Crystal record: MnSnNi6 (Fm-3m)

This crystal was modelled from MnNi3 (Pm-3m) by replacing 50% of the Mn by Sn in an ordered pattern.

r2SCAN: meta-GGA DFT (VASP), gave the structure
PBEsol: plane-wave DFT (VASP), relaxed for itself
PBEsol+SOC: plane-wave DFT (VASP), at the r2SCAN geometry

Computing times, on virtual CPUs of a shared Intel Xeon server
Method | k-points | One run
r2SCAN (VASP) | 10×10×10 | not given
PBEsol (VASP) | 10×10×10 | not given
PBEsol+SOC (VASP) | 10×10×10 | not given
rSCAN (VASP) | 10×10×10 | not given
OFR2 (VASP) | 10×10×10 | not given
PBEsol+DMFT (w2dynamics) | 14×14×14 | 13 min on 8 CPUs
One run is the wall time to compute the 8-atom cell from scratch, at fixed geometry with those k-points, plus any analysis of its bands, orbitals and charges, which differs between methods. DMFT's k-points and times are for primitive cells, which can have fewer atoms, and one run covers its bands and all the iterations of its loop.

r2SCAN tends to overstate a metal's moments. The formation energy's elemental references include antiferromagnetic fcc Mn. The density of states is a broadened average over interpolated bands, and can be 20% or more from the value at the Fermi level itself. Bulk MnSnNi6 was computed with parallel spins. At its relaxed geometry under PBEsol, the lower of two antiparallel starts ends about 80 meV per magnetic atom higher, and no other order was tried. That test may not hold for r2SCAN, which finds much larger moments.

Property | r2SCAN | PBEsol | PBEsol+SOC
Formation energy (eV/atom) | −0.139 | −0.119 | n/a
Spin moment per atom (μB) | 0.78 | 0.59 | 0.61
Volume per atom (Å³) | 11.97 | 11.66 | n/a
Bulk modulus (GPa) | 181 | 191 | n/a
Density of states within 0.4 eV of E_F (states/eV per atom) | 0.64 | 1.01 | 1.04
Shear modulus (GPa) | 86 | 86 | n/a

It has no band gap in r2SCAN, and the states at the Fermi level are mainly Ni d. Dynamical mean-field theory (PBEsol+DMFT in w2dynamics; U = 6 eV and J = 0.76 eV on Mn d; U = 8.5 eV and J = 0.93 eV on Ni d) describes the paramagnet at 600 K. Such results depend on U and J. The paramagnet is a metal whose carriers scatter off the localised d electrons of Mn, so no mass enhancement is given. It has unscreened d moments of up to 3.7 μB.

At 0 K, PBEsol finds no imaginary vibration at the zone centre. Its r2SCAN energy of mixing from MnNi3 and SnNi3 in the Pm-3m structure is +38 meV/atom.

The crystal is cubic (Fm-3m). Its primitive cell in extended XYZ format, in Å:
8
Lattice="3.6311 0 3.6311 0 3.6311 3.6311 0 -3.6311 3.6311" pbc="T T T"
Sn 0 0 0
Mn 0 0 3.631
Ni 0 1.816 1.816
Ni 0 -1.816 1.816
Ni 1.816 0 1.816
Ni 1.816 0 5.447
Ni 1.816 -1.816 3.631
Ni 1.816 1.816 3.631